Cs3FCl2 (P-3m1)

Cs3FCl2 was built from Cs3FBr2 (P-3m1) by replacing Br by Cl.

How was it computed?
The geometry is from HSE06 (VASP, 520 eV cutoff) under symmetry constraints. Single-point runs followed with rSCAN (GPAW). Values from r2SCAN (VASP) and the machine-learned potential SevenNet-0 follow a separate relaxation.

Computing times, on virtual CPUs of a shared AMD EPYC server
Method | k-points | One run
HSE06 (VASP) | 5×5×2 | not given
r2SCAN (VASP) | 7×7×2 | not given
rSCAN (GPAW) | 7×7×2 | 2.9 min on 2 CPUs
TASK (VASP) | 7×7×2 | not given
DD-r2SCANH (VASP) | 4×4×1 | not given
HSE06+BSE (VASP) | 6×6×2 | not given
SevenNet-0 | n/a | under 1 s on 1 CPU
One run is the wall time to compute the 6-atom cell from scratch, at fixed geometry with those k-points, plus any analysis of its bands, orbitals and charges, which differs between methods. One run of DD-r2SCANH (VASP) leaves out the run for its permittivity. Semilocal runs correct the energies, forces and stresses of HSE06 (VASP) for a coarse k-mesh, and a single run's time leaves them out. The time of a method with +BSE in its name includes its semilocal bands and screening, but not the run whose gap it borrows.

Where are the atoms?
The crystal is trigonal (P-3m1). Its primitive cell in fractional coordinates:
a, b, c = 4.708, 4.708, 11.762 Å; α, β, γ = 90°, 90°, 120°
F 0 0 0.5
Cl 0.3333 0.6667 0.8174
Cl 0.6667 0.3333 0.1826
Cs 0 0 0
Cs 0.3333 0.6667 0.3648
Cs 0.6667 0.3333 0.6352

What is known of its stability?
At 0 K, PBEsol in the program GPAW finds no imaginary vibration at the zone centre.

What does the calculation predict?
Property | Method and value
Band gap (eV) | HSE06 gives 6.30, r2SCAN gives 5.60, rSCAN gives 5.52
Formation energy (eV/atom) | HSE06 gives −2.264, r2SCAN gives −2.422, SevenNet-0 gives −2.207
Volume per atom (Å³) | HSE06 gives 37.62, r2SCAN gives 36.84, SevenNet-0 gives 38.14
Bulk modulus (GPa) | SevenNet-0 gives 15
Harmonic-mean electron mass (m_e) | r2SCAN gives 0.420
Shear modulus (GPa) | SevenNet-0 gives 5

In HSE06 the valence edge is mainly Cl p; the conduction edge is mainly Cs s and Cl s. TASK in the program VASP disagrees on the harmonic-mean electron mass, giving 0.638 m_e. The hybrid DD-r2SCANH in the program VASP disagrees on the band gap, giving 8.42 eV. TASK in the program GPAW has no result, as it didn't converge within the allowed steps. Excitons were added by the Bethe-Salpeter equation (HSE06+BSE, in VASP), on PBEsol bands moved rigidly to the gap of HSE06. In tests, such excitons' binding energies lay up to 35% above those of published calculations. The ions are held still. In a polar crystal their screening weakens the real binding, at times severalfold if it is well under 1 eV. The equation's k-mesh and limited bands can put its refractive index 5% off, or 10% near the absorption edge. HSE06's gap is often 1 to 3 eV too narrow in a wide-gap crystal, and about 1 eV in a thin film, which puts the excitons too low by as much, and an index up to 15% too high. In HSE06+BSE, the lowest direct exciton's binding energy is 1.01 eV, the lowest bright exciton's energy is 5.28 eV and the mean refractive index at 589 nm is 1.70. The binding energy counts from the smallest direct gap, and that exciton is bright.